Relaxed structures: Ti2AlC

In Ti2AlC, every Al atom was replaced by Ga, In or Sn. Each began in the structure of Ti2AlC, and the atoms and the lattice relaxed within its symmetry.

Ti2GaC (P63/mmc), relaxed in LDA (VASP):
{"group": "P6_3/mmc", "cell": {"a": 3.024, "c": 13.152}, "sites": [["C", "2a", 0, 0, 0], ["Ga", "2d", "1/3", "2/3", 0.75], ["Ti", "4f", "1/3", "2/3", 0.086]]}

Ti2InC (P63/mmc), relaxed in LDA (VASP):
{"group": "P6_3/mmc", "cell": {"a": 3.086, "c": 13.888}, "sites": [["C", "2a", 0, 0, 0], ["In", "2d", "1/3", "2/3", 0.75], ["Ti", "4f", "1/3", "2/3", 0.0792]]}

Ti2GaC (P63/mmc), held on the lattice of Ti2AlC, relaxed in PBEsol (our DFT code):
{"group": "P6_3/mmc", "cell": {"a": 3.038, "c": 13.631}, "sites": [["C", "2a", 0, 0, 0], ["Ga", "2d", "1/3", "2/3", 0.75], ["Ti", "4f", "1/3", "2/3", 0.0842]]}

Ti2GaC (P63/mmc), held on the lattice of Ti2AlC, relaxed in LDA (VASP):
{"group": "P6_3/mmc", "cell": {"a": 3.019, "c": 13.52}, "sites": [["C", "2a", 0, 0, 0], ["Ga", "2d", "1/3", "2/3", 0.75], ["Ti", "4f", "1/3", "2/3", 0.0846]]}
